Computed properties of Ag3Au3Pb2 (R3m)

This crystal was modelled from Ag3Cu3Sn2 (R3m; itself made from Cu3Al by substitution) by replacing Cu by Au, then replacing Sn by Pb.

Method
Structure relaxed by PBEsol in the program VASP. Relaxed separately: the machine-learned potential PET-OMat-S.

Computing times, on virtual CPUs of a shared server
Method | k-points | One run
PBEsol (VASP) | 9×9×9 | 4.1 min on 2 CPUs
LAK (VASP) | 9×9×9 | 3.8 min on 12 CPUs
PET-OMat-S | n/a | under 1 s on 1 CPU
One run is the wall time to compute the 8-atom cell from scratch, at fixed geometry with those k-points, plus any analysis of its bands, orbitals and charges, which differs between methods.

A machine-learned potential finds that this structure, once disturbed, distorts and gains at least 62 meV per atom. The density of states is a broadened average over interpolated bands, and can be 20% or more from the value at the Fermi level itself.

Structure
data_Ag3Au3Pb2
_symmetry_space_group_name_H-M 'R3m'
_symmetry_Int_Tables_number 160
_cell_length_a 4.798
_cell_length_b 4.798
_cell_length_c 23.459
_cell_angle_alpha 90
_cell_angle_beta 90
_cell_angle_gamma 120
loop_
_atom_site_label
_atom_site_fract_x
_atom_site_fract_y
_atom_site_fract_z
Au1 0 0 0.7496
Au2 0 0 0.1255
Au3 0 0 0.2501
Ag1 0 0 0.3736
Ag2 0 0 0.8764
Ag3 0 0 0.6246
Pb1 0 0 0.0009
Pb2 0 0 0.4992

Properties
Property | PBEsol | PET-OMat-S
Formation energy (eV/atom) | 0.065 | 0.037
Volume per atom (Å³) | 19.48 | 20.77
Density of states at E_F (states/eV per atom) | 0.27 | n/a

It has no band gap in PBEsol.

Stability
At 0 K, PET-OMat-S finds almost no stiffness against one strain. In PBEsol it is unstable against its elements.